Crystal record: BaCaSnBi (Pmmm)

BaCaSnBi was modelled from Ca2SnBi (P4/mmm) by replacing 50% of the Ca by Ba in an ordered pattern.

Method
Structure relaxed by r2SCAN in our DFT code. Relaxed separately: the hybrid HSE06 (our DFT code), PBEsol (our DFT code) and r2SCAN+SOC (our DFT code).

Computing times, on virtual CPUs of a shared Intel Xeon server
Method | k-points | One run
r2SCAN (our DFT code) | 8×8×8 | 2.3 min on 1 CPU
PBEsol (our DFT code) | 8×8×8 | 1.8 min on 1 CPU
MS-B86bl (VASP) | 8×8×8 | not given
r2SCAN+SOC (our DFT code) | 8×8×8 | 3.7 min on 2 CPUs
HSE06 (our DFT code) | 7×7×7 | 71 s on 4 CPUs
One run is the wall time to compute the 4-atom cell from scratch, at fixed geometry with those k-points, plus any analysis of its bands, orbitals and charges, which differs between methods.

The Fermi velocity is from interpolated bands, which at times puts it 10 to 20% too low. HSE06 tends to make a metal's bands too wide and its moments too large, so a GGA is often nearer to measurement. The density of states is a broadened average over interpolated bands, and can be 20% or more from the value at the Fermi level itself.

Structure
The crystal is orthorhombic (Pmmm). Its primitive cell in POSCAR format:
BaCaSnBi
1.0
0 0 4.7411
5.3404 0 0
0 5.3696 0
Ba Ca Sn Bi
1 1 1 1
Direct
0.5 0 0.5
0.5 0.5 0
0 0 0
0 0.5 0.5

Properties
Property | r2SCAN | HSE06 | PBEsol | r2SCAN+SOC
Formation energy (eV/atom) | −0.725 | −0.671 | −0.687 | −0.722
Volume per atom (Å³) | 33.99 | 33.85 | 32.29 | 34.16
Bulk modulus (GPa) | n/a | 34 | 36 | n/a
Density of states at E_F (states/eV per atom) | 0.47 | 0.41 | 0.49 | 0.51
Highest phonon at Γ (cm⁻¹) | 136 | 138 | 142 | n/a
Mean Fermi velocity (10⁵ m/s) | 8.1 | 8.9 | 7.6 | 7.2

It has no band gap in r2SCAN. It has none in HSE06 either.

Stability
At 0 K, r2SCAN finds no imaginary vibration at the zone centre, though the machine-learned potential PET-OMAD-S finds it unstable, with imaginary vibration in a supercell of 32 atoms (down to 66i cm⁻¹).